Relaxed structures: PdAu

Biaxial strain was applied to PdAu in the (0001) plane. Positive strain is tensile. Indices refer to the conventional cell of the ordered crystal (R-3m). On the cubic axes of the simpler crystal in which Pd and Au aren't told apart, (0001) is of the type {111}. The atoms and the rest of the lattice relaxed, so that the only stress is the imposed one.

PdAu (R-3m), +0.8% biaxial strain in the (0001) plane, relaxed in PBEsol (VASP):
{"group": "R-3m", "cell": {"a": 2.84, "c": 13.616}, "sites": [["Au", "3a", 0, 0, 0], ["Pd", "3b", 0, 0, 0.5]]}

PdAu (R-3m), +0.8% biaxial strain in the (0001) plane, relaxed in PBE (GPAW):
{"group": "R-3m", "cell": {"a": 2.902, "c": 13.869}, "sites": [["Au", "3a", 0, 0, 0], ["Pd", "3b", 0, 0, 0.5]]}

PdAu (R-3m), +0.8% biaxial strain in the (0001) plane, relaxed in r2SCAN (VASP):
{"group": "R-3m", "cell": {"a": 2.874, "c": 13.731}, "sites": [["Au", "3a", 0, 0, 0], ["Pd", "3b", 0, 0, 0.5]]}

PdAu (R-3m), +1.6% biaxial strain in the (0001) plane, relaxed in PBEsol (VASP):
{"group": "R-3m", "cell": {"a": 2.863, "c": 13.51}, "sites": [["Au", "3a", 0, 0, 0], ["Pd", "3b", 0, 0, 0.5]]}

PdAu (R-3m), +1.6% biaxial strain in the (0001) plane, relaxed in PBE (GPAW):
{"group": "R-3m", "cell": {"a": 2.925, "c": 13.762}, "sites": [["Au", "3a", 0, 0, 0], ["Pd", "3b", 0, 0, 0.5]]}

PdAu (R-3m), +1.6% biaxial strain in the (0001) plane, relaxed in r2SCAN (VASP):
{"group": "R-3m", "cell": {"a": 2.897, "c": 13.621}, "sites": [["Au", "3a", 0, 0, 0], ["Pd", "3b", 0, 0, 0.5]]}

PdAu (R-3m), +2.4% biaxial strain in the (0001) plane, relaxed in PBEsol (VASP):
{"group": "R-3m", "cell": {"a": 2.885, "c": 13.407}, "sites": [["Au", "3a", 0, 0, 0], ["Pd", "3b", 0, 0, 0.5]]}

PdAu (R-3m), +2.4% biaxial strain in the (0001) plane, relaxed in PBE (GPAW):
{"group": "R-3m", "cell": {"a": 2.949, "c": 13.657}, "sites": [["Au", "3a", 0, 0, 0], ["Pd", "3b", 0, 0, 0.5]]}

PdAu (R-3m), +2.4% biaxial strain in the (0001) plane, relaxed in r2SCAN (VASP):
{"group": "R-3m", "cell": {"a": 2.919, "c": 13.513}, "sites": [["Au", "3a", 0, 0, 0], ["Pd", "3b", 0, 0, 0.5]]}

PdAu (R-3m), +2.4% biaxial strain in the (0001) plane, other dimensions held, relaxed in PBEsol (VASP):
{"group": "R-3m", "cell": {"a": 2.885, "c": 13.726}, "sites": [["Au", "3a", 0, 0, 0], ["Pd", "3b", 0, 0, 0.5]]}

PdAu (R-3m), +2.4% biaxial strain in the (0001) plane, other dimensions held, relaxed in PBE (GPAW):
{"group": "R-3m", "cell": {"a": 2.949, "c": 13.978}, "sites": [["Au", "3a", 0, 0, 0], ["Pd", "3b", 0, 0, 0.5]]}

PdAu (R-3m), +2.4% biaxial strain in the (0001) plane, other dimensions held, relaxed in r2SCAN (VASP):
{"group": "R-3m", "cell": {"a": 2.919, "c": 13.842}, "sites": [["Au", "3a", 0, 0, 0], ["Pd", "3b", 0, 0, 0.5]]}
